Relaxed structures: Ba3SiS4O

In Ba3SiS4O, a fraction x of the S atoms was replaced by Se. Every composition used one cell of 9 atoms with 4 of these sites, and the atoms and the lattice relaxed.

Ba3SiS4O (R3m), relaxed in r2SCAN (our DFT code):
{"group": "R3m", "cell": {"a": 9.287, "c": 10.144}, "sites": [["Ba", "9b", 0.0251, 0.5126, 0.9713], ["O", "3a", 0, 0, 0.1855], ["S", "3a", 0, 0, 0.4998], ["S", "9b", 0.2079, 0.4159, 0.6251], ["Si", "3a", 0, 0, 0.0254]]}

Ba3SiS4O (R3m), relaxed in r2SCAN+D3(BJ)-ATM (our DFT code):
{"group": "R3m", "cell": {"a": 9.261, "c": 10.053}, "sites": [["Ba", "9b", 0.0255, 0.5128, 0.9708], ["O", "3a", 0, 0, 0.1863], ["S", "3a", 0, 0, 0.5011], ["S", "9b", 0.2076, 0.4153, 0.6251], ["Si", "3a", 0, 0, 0.0249]]}

Ba3SiS4O (R3m), relaxed in LDA (SIESTA):
{"group": "R3m", "cell": {"a": 9.148, "c": 9.8}, "sites": [["Ba", "9b", 0.0276, 0.5138, 0.9703], ["O", "3a", 0, 0, 0.1903], ["S", "3a", 0, 0, 0.5048], ["S", "9b", 0.205, 0.4099, 0.6239], ["Si", "3a", 0, 0, 0.0225]]}

Ba3SiSeS3O (R3m), relaxed in PBEsol (our DFT code):
{"group": "R3m", "cell": {"a": 9.266, "c": 10.08}, "sites": [["Ba", "9b", 0.0274, 0.5137, 0.9712], ["O", "3a", 0, 0, 0.1863], ["S", "9b", 0.2068, 0.4135, 0.6235], ["Se", "3a", 0, 0, 0.5062], ["Si", "3a", 0, 0, 0.0236]]}

Ba3SiSeS3O (R3m), relaxed in r2SCAN+D3(BJ)-ATM (our DFT code):
{"group": "R3m", "cell": {"a": 9.358, "c": 10.116}, "sites": [["Ba", "9b", 0.0275, 0.5137, 0.9686], ["O", "3a", 0, 0, 0.1856], ["S", "9b", 0.2083, 0.4165, 0.6263], ["Se", "3a", 0, 0, 0.505], ["Si", "3a", 0, 0, 0.0248]]}

Ba3SiSeS3O (R3m), relaxed in LDA (SIESTA):
{"group": "R3m", "cell": {"a": 9.249, "c": 9.835}, "sites": [["Ba", "9b", 0.0299, 0.5149, 0.9683], ["O", "3a", 0, 0, 0.1896], ["S", "9b", 0.2056, 0.4112, 0.6246], ["Se", "3a", 0, 0, 0.5098], ["Si", "3a", 0, 0, 0.0218]]}

Ba3SiSe2S2O (Cm), relaxed in PBEsol (our DFT code):
{"group": "Cm", "cell": {"a": 8.565, "b": 9.316, "c": 6.417, "beta": 97.05}, "sites": [["Ba", "2a", 0.4722, 0, 0.0034], ["Ba", "4b", 0.2114, 0.2177, 0.4566], ["O", "2a", 0.2014, 0, 0.1599], ["S", "4b", 0.0088, 0.1903, 0.8266], ["Se", "2a", 0.0027, 0.5, 0.511], ["Se", "2a", 0.3514, 0.5, 0.248], ["Si", "2a", 0.0318, 0, 0.0113]]}

Ba3SiSe2S2O (Cm), relaxed in r2SCAN+D3(BJ)-ATM (our DFT code):
{"group": "Cm", "cell": {"a": 8.637, "b": 9.397, "c": 6.476, "beta": 97.2}, "sites": [["Ba", "2a", 0.4692, 0, 0.0011], ["Ba", "4b", 0.2103, 0.2186, 0.4551], ["O", "2a", 0.1995, 0, 0.1609], ["S", "4b", 0.012, 0.188, 0.8309], ["Se", "2a", 0.0012, 0.5, 0.5096], ["Se", "2a", 0.3525, 0.5, 0.2434], ["Si", "2a", 0.0331, 0, 0.013]]}

Ba3SiSe2S2O (Cm), relaxed in LDA (SIESTA):
{"group": "Cm", "cell": {"a": 8.443, "b": 9.289, "c": 6.361, "beta": 97.74}, "sites": [["Ba", "2a", 0.4754, 0, 0.0053], ["Ba", "4b", 0.2088, 0.2154, 0.453], ["O", "2a", 0.2049, 0, 0.1595], ["S", "4b", 0.0059, 0.1921, 0.825], ["Se", "2a", 0.0047, 0.5, 0.5146], ["Se", "2a", 0.355, 0.5, 0.2562], ["Si", "2a", 0.0306, 0, 0.0084]]}

Ba3SiSe3SO (Cm), relaxed in PBEsol (our DFT code):
{"group": "Cm", "cell": {"a": 8.669, "b": 9.537, "c": 6.332, "beta": 97.79}, "sites": [["Ba", "2a", 0.4319, 0, 0.9901], ["Ba", "4b", 0.2354, 0.2348, 0.4422], ["O", "2a", 0.1758, 0, 0.2161], ["S", "2a", 0.3159, 0.5, 0.1919], ["Se", "2a", 0.0095, 0.5, 0.4999], ["Se", "4b", 0.0386, 0.196, 0.8386], ["Si", "2a", 0.0189, 0, 0.0404]]}

Ba3SiSe3SO (Cm), relaxed in r2SCAN+D3(BJ)-ATM (our DFT code):
{"group": "Cm", "cell": {"a": 8.757, "b": 9.627, "c": 6.373, "beta": 97.84}, "sites": [["Ba", "2a", 0.4304, 0, 0.9873], ["Ba", "4b", 0.234, 0.2356, 0.441], ["O", "2a", 0.1741, 0, 0.2162], ["S", "2a", 0.3196, 0.5, 0.1902], ["Se", "2a", 0.0078, 0.5, 0.4973], ["Se", "4b", 0.0398, 0.1935, 0.8423], ["Si", "2a", 0.0204, 0, 0.0424]]}

Ba3SiSe3SO (Cm), relaxed in LDA (SIESTA):
{"group": "Cm", "cell": {"a": 8.567, "b": 9.52, "c": 6.249, "beta": 98.73}, "sites": [["Ba", "2a", 0.4248, 0, 0.9875], ["Ba", "4b", 0.2373, 0.2357, 0.4401], ["O", "2a", 0.1754, 0, 0.2238], ["S", "2a", 0.3089, 0.5, 0.1851], ["Se", "2a", 0.0131, 0.5, 0.5003], ["Se", "4b", 0.0436, 0.1978, 0.8413], ["Si", "2a", 0.0159, 0, 0.0405]]}

Ba3SiSe4O (R3m), relaxed in PBEsol (our DFT code):
{"group": "R3m", "cell": {"a": 9.584, "c": 10.033}, "sites": [["Ba", "9b", 0.0355, 0.5177, 0.9634], ["O", "3a", 0, 0, 0.1901], ["Se", "3a", 0, 0, 0.5074], ["Se", "9b", 0.2023, 0.4045, 0.6285], ["Si", "3a", 0, 0, 0.0269]]}

Ba3SiSe4O (R3m), relaxed in r2SCAN+D3(BJ)-ATM (our DFT code):
{"group": "R3m", "cell": {"a": 9.667, "c": 10.114}, "sites": [["Ba", "9b", 0.0345, 0.5172, 0.9618], ["O", "3a", 0, 0, 0.189], ["Se", "3a", 0, 0, 0.5053], ["Se", "9b", 0.204, 0.4079, 0.6306], ["Si", "3a", 0, 0, 0.0285]]}

Ba3SiSe4O (R3m), relaxed in LDA (SIESTA):
{"group": "R3m", "cell": {"a": 9.565, "c": 9.801}, "sites": [["Ba", "9b", 0.0368, 0.5184, 0.9611], ["O", "3a", 0, 0, 0.1924], ["Se", "3a", 0, 0, 0.51], ["Se", "9b", 0.201, 0.402, 0.6299], ["Si", "3a", 0, 0, 0.0245]]}
